Relaxed structures: CoPd2NiSi4

Biaxial strain was applied to CoPd2NiSi4 in the (001) plane. Positive strain is tensile. Indices refer to the conventional cell of the ordered crystal (Pm). The atoms and the rest of the lattice relaxed, so that the only stress is the imposed one.

CoPd2NiSi4 (Pm), relaxed in PBEsol (VASP):
{"group": "Pm", "cell": {"a": 7.952, "b": 3.309, "c": 7.991, "beta": 95.19}, "sites": [["Co", "1b", 0.0892, 0.5, 0.9065], ["Co", "1b", 0.5956, 0.5, 0.3964], ["Ni", "1a", 0.0974, 0, 0.4004], ["Ni", "1a", 0.9112, 0, 0.1025], ["Pd", "1a", 0.4064, 0, 0.5964], ["Pd", "1a", 0.6029, 0, 0.9057], ["Pd", "1b", 0.4003, 0.5, 0.0925], ["Pd", "1b", 0.9029, 0.5, 0.5865], ["Si", "1a", 0.2832, 0, 0.8777], ["Si", "1a", 0.3807, 0, 0.3057], ["Si", "1a", 0.7953, 0, 0.3679], ["Si", "1a", 0.8962, 0, 0.8169], ["Si", "1b", 0.1112, 0.5, 0.1975], ["Si", "1b", 0.1931, 0.5, 0.6287], ["Si", "1b", 0.627, 0.5, 0.6858], ["Si", "1b", 0.7075, 0.5, 0.133]]}

CoPd2NiSi4 (Pm), -1% biaxial strain in the (001) plane, relaxed in r2SCAN (VASP):
{"group": "Pm", "cell": {"a": 7.904, "b": 3.292, "c": 8.081, "beta": 95.3}, "sites": [["Co", "1b", 0.0897, 0.5, 0.9071], ["Co", "1b", 0.5963, 0.5, 0.3963], ["Ni", "1a", 0.0972, 0, 0.3978], ["Ni", "1a", 0.9104, 0, 0.1017], ["Pd", "1a", 0.4056, 0, 0.5952], ["Pd", "1a", 0.6032, 0, 0.9042], ["Pd", "1b", 0.4003, 0.5, 0.0943], ["Pd", "1b", 0.903, 0.5, 0.587], ["Si", "1a", 0.2839, 0, 0.8761], ["Si", "1a", 0.3788, 0, 0.3067], ["Si", "1a", 0.7961, 0, 0.3656], ["Si", "1a", 0.8959, 0, 0.8181], ["Si", "1b", 0.1114, 0.5, 0.1967], ["Si", "1b", 0.1931, 0.5, 0.6326], ["Si", "1b", 0.6276, 0.5, 0.685], ["Si", "1b", 0.7077, 0.5, 0.1356]]}

CoPd2NiSi4 (Pm), -1% biaxial strain in the (001) plane, relaxed in PBEsol (VASP):
{"group": "Pm", "cell": {"a": 7.873, "b": 3.276, "c": 8.053, "beta": 95.08}, "sites": [["Co", "1b", 0.0888, 0.5, 0.9072], ["Co", "1b", 0.5949, 0.5, 0.3963], ["Ni", "1a", 0.0977, 0, 0.4005], ["Ni", "1a", 0.9113, 0, 0.1014], ["Pd", "1a", 0.4069, 0, 0.5957], ["Pd", "1a", 0.6026, 0, 0.9055], ["Pd", "1b", 0.4, 0.5, 0.0928], ["Pd", "1b", 0.9027, 0.5, 0.5855], ["Si", "1a", 0.284, 0, 0.8772], ["Si", "1a", 0.3804, 0, 0.3067], ["Si", "1a", 0.7961, 0, 0.3666], ["Si", "1a", 0.8956, 0, 0.8169], ["Si", "1b", 0.1112, 0.5, 0.1975], ["Si", "1b", 0.1932, 0.5, 0.6309], ["Si", "1b", 0.6273, 0.5, 0.6856], ["Si", "1b", 0.7073, 0.5, 0.1337]]}

CoPd2NiSi4 (Pm), -2% biaxial strain in the (001) plane, relaxed in r2SCAN (VASP):
{"group": "Pm", "cell": {"a": 7.824, "b": 3.258, "c": 8.143, "beta": 95.18}, "sites": [["Co", "1b", 0.0893, 0.5, 0.9078], ["Co", "1b", 0.5956, 0.5, 0.3961], ["Ni", "1a", 0.0974, 0, 0.398], ["Ni", "1a", 0.9105, 0, 0.1005], ["Pd", "1a", 0.4061, 0, 0.5946], ["Pd", "1a", 0.6028, 0, 0.9041], ["Pd", "1b", 0.4, 0.5, 0.0946], ["Pd", "1b", 0.9027, 0.5, 0.5857], ["Si", "1a", 0.2846, 0, 0.8758], ["Si", "1a", 0.3788, 0, 0.3076], ["Si", "1a", 0.7968, 0, 0.3643], ["Si", "1a", 0.8954, 0, 0.8178], ["Si", "1b", 0.1112, 0.5, 0.197], ["Si", "1b", 0.1933, 0.5, 0.6349], ["Si", "1b", 0.628, 0.5, 0.6849], ["Si", "1b", 0.7075, 0.5, 0.1361]]}

CoPd2NiSi4 (Pm), -2% biaxial strain in the (001) plane, relaxed in PBEsol (VASP):
{"group": "Pm", "cell": {"a": 7.793, "b": 3.242, "c": 8.117, "beta": 94.92}, "sites": [["Co", "1b", 0.0885, 0.5, 0.9081], ["Co", "1b", 0.5943, 0.5, 0.3962], ["Ni", "1a", 0.0981, 0, 0.4007], ["Ni", "1a", 0.9113, 0, 0.1001], ["Pd", "1a", 0.4073, 0, 0.595], ["Pd", "1a", 0.6024, 0, 0.9052], ["Pd", "1b", 0.3997, 0.5, 0.0932], ["Pd", "1b", 0.9024, 0.5, 0.5842], ["Si", "1a", 0.2849, 0, 0.877], ["Si", "1a", 0.3801, 0, 0.3076], ["Si", "1a", 0.7968, 0, 0.3652], ["Si", "1a", 0.8953, 0, 0.8165], ["Si", "1b", 0.111, 0.5, 0.1978], ["Si", "1b", 0.1933, 0.5, 0.6335], ["Si", "1b", 0.6276, 0.5, 0.6854], ["Si", "1b", 0.7071, 0.5, 0.1343]]}

CoPd2NiSi4 (Pm), -3% biaxial strain in the (001) plane, relaxed in r2SCAN (VASP):
{"group": "Pm", "cell": {"a": 7.744, "b": 3.225, "c": 8.211, "beta": 95.0}, "sites": [["Co", "1b", 0.0889, 0.5, 0.9087], ["Co", "1b", 0.5948, 0.5, 0.3959], ["Ni", "1a", 0.0977, 0, 0.3982], ["Ni", "1a", 0.9106, 0, 0.0992], ["Pd", "1a", 0.4065, 0, 0.5938], ["Pd", "1a", 0.6026, 0, 0.904], ["Pd", "1b", 0.3996, 0.5, 0.0947], ["Pd", "1b", 0.9025, 0.5, 0.5841], ["Si", "1a", 0.2853, 0, 0.8759], ["Si", "1a", 0.3787, 0, 0.3084], ["Si", "1a", 0.7975, 0, 0.363], ["Si", "1a", 0.8952, 0, 0.8172], ["Si", "1b", 0.111, 0.5, 0.1974], ["Si", "1b", 0.1934, 0.5, 0.6379], ["Si", "1b", 0.6283, 0.5, 0.6849], ["Si", "1b", 0.7073, 0.5, 0.1367]]}

CoPd2NiSi4 (Pm), -3% biaxial strain in the (001) plane, relaxed in PBEsol (VASP):
{"group": "Pm", "cell": {"a": 7.714, "b": 3.209, "c": 8.19, "beta": 94.65}, "sites": [["Co", "1b", 0.0883, 0.5, 0.9093], ["Co", "1b", 0.5937, 0.5, 0.3959], ["Ni", "1a", 0.0986, 0, 0.4012], ["Ni", "1a", 0.9113, 0, 0.0983], ["Pd", "1a", 0.4076, 0, 0.5943], ["Pd", "1a", 0.6023, 0, 0.9049], ["Pd", "1b", 0.3993, 0.5, 0.0937], ["Pd", "1b", 0.9019, 0.5, 0.5823], ["Si", "1a", 0.2857, 0, 0.8771], ["Si", "1a", 0.38, 0, 0.3087], ["Si", "1a", 0.7977, 0, 0.3634], ["Si", "1a", 0.8954, 0, 0.8156], ["Si", "1b", 0.1105, 0.5, 0.1985], ["Si", "1b", 0.193, 0.5, 0.6368], ["Si", "1b", 0.6279, 0.5, 0.6853], ["Si", "1b", 0.7067, 0.5, 0.1347]]}

CoPd2NiSi4 (Pm), -3% biaxial strain in the (001) plane, other dimensions held, relaxed in r2SCAN (VASP):
{"group": "Pm", "cell": {"a": 7.744, "b": 3.225, "c": 8.021, "beta": 95.27}, "sites": [["Co", "1b", 0.088, 0.5, 0.9077], ["Co", "1b", 0.5944, 0.5, 0.3959], ["Ni", "1a", 0.098, 0, 0.4004], ["Ni", "1a", 0.912, 0, 0.1007], ["Pd", "1a", 0.4074, 0, 0.595], ["Pd", "1a", 0.6029, 0, 0.9056], ["Pd", "1b", 0.3996, 0.5, 0.0932], ["Pd", "1b", 0.9027, 0.5, 0.5845], ["Si", "1a", 0.2834, 0, 0.8752], ["Si", "1a", 0.3778, 0, 0.3068], ["Si", "1a", 0.7962, 0, 0.3639], ["Si", "1a", 0.8946, 0, 0.8167], ["Si", "1b", 0.1117, 0.5, 0.1983], ["Si", "1b", 0.1938, 0.5, 0.6344], ["Si", "1b", 0.6291, 0.5, 0.6858], ["Si", "1b", 0.7085, 0.5, 0.1359]]}

CoPd2NiSi4 (Pm), -3% biaxial strain in the (001) plane, other dimensions held, relaxed in PBEsol (VASP):
{"group": "Pm", "cell": {"a": 7.714, "b": 3.209, "c": 7.99, "beta": 95.04}, "sites": [["Co", "1b", 0.0872, 0.5, 0.9079], ["Co", "1b", 0.5933, 0.5, 0.3959], ["Ni", "1a", 0.0985, 0, 0.4028], ["Ni", "1a", 0.9127, 0, 0.1002], ["Pd", "1a", 0.4086, 0, 0.5955], ["Pd", "1a", 0.6024, 0, 0.9067], ["Pd", "1b", 0.3994, 0.5, 0.092], ["Pd", "1b", 0.9025, 0.5, 0.5831], ["Si", "1a", 0.2836, 0, 0.8762], ["Si", "1a", 0.379, 0, 0.3068], ["Si", "1a", 0.7962, 0, 0.3646], ["Si", "1a", 0.8944, 0, 0.8154], ["Si", "1b", 0.1115, 0.5, 0.1992], ["Si", "1b", 0.1938, 0.5, 0.6331], ["Si", "1b", 0.6288, 0.5, 0.6863], ["Si", "1b", 0.7081, 0.5, 0.1342]]}
